Computed properties of FeCo4Pt6Rh (Pmm2)

FeCo4Pt6Rh was built from FeCo4Pt6Ni (Pmm2; itself made from CoPt by substitution) by replacing Ni by Rh.

How was it computed?
The geometry is from PBEsol (our DFT code, 420 eV cutoff) under symmetry constraints. Single-point runs followed with r2SCAN (VASP). Values from the hybrid HSE06 (our DFT code) and the machine-learned potential SevenNet-l3i5 follow a separate relaxation.

Computing times, on virtual CPUs of a shared AMD EPYC server
Method | k-points | One run
PBEsol (our DFT code) | 11×6×3 | 3.2 min on 1 CPU
r2SCAN (VASP) | 11×6×3 | not given
HSEsol (our DFT code) | 10×6×3 | 2.3 min on 16 CPUs
HSE06 (our DFT code) | 10×6×3 | 2.9 min on 16 CPUs
SevenNet-l3i5 | n/a | 1.2 s on 1 CPU
One run is the wall time to compute the 12-atom cell from scratch, at fixed geometry with those k-points, plus any analysis of its bands, orbitals and charges, which differs between methods.

HSE06 tends to make a metal's bands too wide and its moments too large, so a GGA is often nearer to measurement. The density of states is a broadened average over interpolated bands, and can be 20% or more from the value at the Fermi level itself. Bulk FeCo4Pt6Rh was computed with parallel spins. At its relaxed geometry under PBEsol, the lower of two antiparallel starts ends within 15 meV per magnetic atom, so the true order is left open.

Where are the atoms?
The crystal is orthorhombic, Pmm2 (No. 25), with a = 2.675 Å, b = 5.337 Å, c = 11.156 Å. Its sites are Fe 1b (0, 1/2, 0.9972); Co 1a (0, 0, 0.9981), 1a (0, 0, 0.3351), 1a (0, 0, 0.6670), 1b (0, 1/2, 0.6691); Rh 1b (0, 1/2, 0.3338); Pt 2h (1/2, 0.247, 0.1618), 2h (1/2, 0.247, 0.5058), 2h (1/2, 0.249, 0.8323).

What is known of its stability?
At 0 K, SevenNet-l3i5 finds it unstable, with imaginary vibration at the zone centre (down to 45i cm⁻¹).

What does the calculation predict?
Method | Formation energy (eV/atom) | Spin moment per atom (μB) | Volume per atom (Å³) | Density of states within 0.4 eV of E_F (states/eV per atom)
PBEsol | −0.080 | 1.05 | 13.27 | 1.17
HSE06 | n/a | 1.34 | n/a | 0.40
SevenNet-l3i5 | −0.105 | n/a | 13.70 | n/a
r2SCAN | n/a | 1.21 | n/a | 0.81

It has no band gap in PBEsol, and the states at the Fermi level are mainly Co d and Pt d. It has none in HSEsol or HSE06 either.